Computed properties of PbGe2S3 (P21/m)

This crystal was built from PbSn2Se3 (P21/m) by replacing Sn by Ge, then replacing Se by S.

The geometry is from PBEsol (VASP, 500 eV cutoff) under symmetry constraints. Values from the machine-learned potential PET-OMat-S follow a separate relaxation.

Computing times, on virtual CPUs of a shared Intel Xeon server
Method | k-points | One run
PBEsol (VASP) | 4×6×3 | 5.1 min on 1 CPU
PET-OMat-S | n/a | under 1 s on 1 CPU
One run is the wall time to compute the 12-atom cell from scratch, at fixed geometry with those k-points, plus any analysis of its bands, orbitals and charges, which differs between methods.

The formation energy's elemental references include the S8 molecule.

Formation energy (eV/atom): PBEsol gives −0.283, PET-OMat-S gives −0.261
Volume per atom (Å³): PBEsol gives 21.48, PET-OMat-S gives 25.30
Bulk modulus (GPa): PET-OMat-S gives 11

It has no band gap in PBEsol. r2SCAN in the program VASP has no result, as its relaxation didn't settle in 14 steps.

At 0 K, PET-OMat-S finds no imaginary vibration in a supercell of 24 atoms.

data_PbGe2S3
_symmetry_space_group_name_H-M 'P21/m'
_symmetry_Int_Tables_number 11
_cell_length_a 6.671
_cell_length_b 3.86
_cell_length_c 10.256
_cell_angle_alpha 90
_cell_angle_beta 102.6
_cell_angle_gamma 90
loop_
_atom_site_label
_atom_site_fract_x
_atom_site_fract_y
_atom_site_fract_z
S1 0.3809 0.25 0.854
S2 0.2856 0.25 0.5041
S3 0.1578 0.25 0.1542
Ge1 0.7293 0.25 0.0019
Ge2 0.5097 0.25 0.334
Pb1 0.0306 0.75 0.3223

Ge has 6 S at 2.48 to 2.94 Å; Pb has 6 S at 2.84 to 3.04 Å.